Monoclinic MgZnTe2O8 from first principles

MgZnTe2O8 was built from MgZnW2O8 (P2; itself made from ZnWO4 by substitution) by replacing W by Te.

VASP relaxed the cell in PBE, with PBE PAW potentials (O, Mg, Zn, Te), a 520 eV cutoff, Gaussian smearing of 0.02 eV. That geometry also served for the hybrid HSE06@PBE (GPAW) and RPBE (Quantum ESPRESSO). A copy was also relaxed with the machine-learned potential PET-OMat-S.

Computing times, on virtual CPUs of a shared server
Method | k-points | One run
PBE (VASP) | 5×4×5 | not given
RPBE (Quantum ESPRESSO) | 5×4×5 | 3.4 min on 4 CPUs
HSE06@PBE (GPAW) | 3×2×3 | not given
PET-OMat-S | n/a | under 1 s on 1 CPU
One run is the wall time to compute the 12-atom cell from scratch, at fixed geometry with those k-points, plus any analysis of its bands, orbitals and charges, which differs between methods.

Spin-orbit coupling is left out of the properties listed below, though the crystal holds Te.

Monoclinic, P2 (No. 3), with a = 4.764 Å, b = 5.713 Å, c = 5.114 Å, β = 94.0°
O 2e (0.218, 0.104, 0.187), 2e (0.219, 0.895, 0.686), 2e (0.261, 0.378, 0.655), 2e (0.260, 0.624, 0.158)
Mg 1d (1/2, 0.652, 1/2)
Zn 1c (1/2, 0.347, 0)
Te 1b (0, 0.164, 1/2), 1a (0, 0.835, 0)

Mg has 6 O at 2.03 to 2.19 Å; Zn has 6 O at 2.04 to 2.20 Å; Te has 6 O at 1.87 to 2.05 Å.

Property | Method and value
Band gap (eV) | PBE gives 1.16, HSE06@PBE gives 2.78, RPBE gives 1.29
Formation energy (eV/atom) | PBE gives −1.353
Volume per atom (Å³) | PBE gives 11.57, PET-OMat-S gives 11.58
Bulk modulus (GPa) | PET-OMat-S gives 123
Harmonic-mean electron mass (m_e) | PBE gives 0.263

In PBE the gap is indirect; the valence edge is mainly O p; the conduction edge is mainly O p and Te s.

At 0 K, PET-OMat-S finds no imaginary vibration in a supercell of 48 atoms.